Relaxed structures: Ge4SSe2Te

Shear strain was applied to Ge4SSe2Te between [010] and [100]. The strain is the decrease of the right angle between them, in hundredths of a radian. Indices refer to the conventional cell of the ordered crystal (Pm). Only the atoms relaxed in the strained cells.

Ge4SSe2Te (Pm), relaxed in rev-vdW-DF2 (VASP):
{"group": "Pm", "cell": {"a": 4.455, "b": 3.92, "c": 11.118, "beta": 90.49}, "sites": [["Ge", "1a", 0.5978, 0, 0.3701], ["Ge", "1a", 0.9341, 0, 0.8699], ["Ge", "1b", 0.1331, 0.5, 0.1285], ["Ge", "1b", 0.373, 0.5, 0.6157], ["S", "1a", 0.4849, 0, 0.1566], ["Se", "1a", 0.9901, 0, 0.6409], ["Se", "1b", 0.9855, 0.5, 0.354], ["Te", "1b", 0.5016, 0.5, 0.8642]]}

Ge4SSe2Te (Pm), +1.5% shear strain between [010] and [100], relaxed in rev-vdW-DF2 (VASP):
8
Lattice="0.0336 4.4558 0.0034 3.9195 0.0292 0 -0.0006 -0.0884 -11.1145" pbc="T T T"
Ge 3.947 4.114 -9.666
Te 1.994 2.174 -9.604
Se 0.051 4.355 -7.121
Ge 1.966 1.621 -6.841
Ge 0.022 2.631 -4.111
Se 1.976 4.374 -3.931
S 3.921 2.176 -1.739
Ge 1.967 0.597 -1.427

Ge4SSe2Te (Pm), +3% shear strain between [010] and [100], relaxed in rev-vdW-DF2 (VASP):
8
Lattice="0.0672 4.4558 0.0034 3.9195 0.0585 0 -0.0012 -0.0884 -11.1145" pbc="T T T"
Ge 3.973 4.141 -9.667
Te 2.027 2.188 -9.603
Se 0.101 4.355 -7.121
Ge 1.973 1.635 -6.841
Ge 0.044 2.632 -4.111
Se 1.992 4.389 -3.93
S 3.924 2.206 -1.739
Ge 1.975 0.613 -1.427

Ge4SSe2Te (Pm), +4.5% shear strain between [010] and [100], relaxed in rev-vdW-DF2 (VASP):
8
Lattice="0.1008 4.4558 0.0034 3.9195 0.0877 0.0001 -0.0018 -0.0884 -11.1145" pbc="T T T"
Ge 3.998 4.169 -9.669
Te 2.061 2.204 -9.602
Se 0.151 4.355 -7.123
Ge 1.978 1.649 -6.841
Ge 0.067 2.632 -4.112
Se 2.009 4.404 -3.929
S 3.927 2.236 -1.739
Ge 1.983 0.628 -1.426
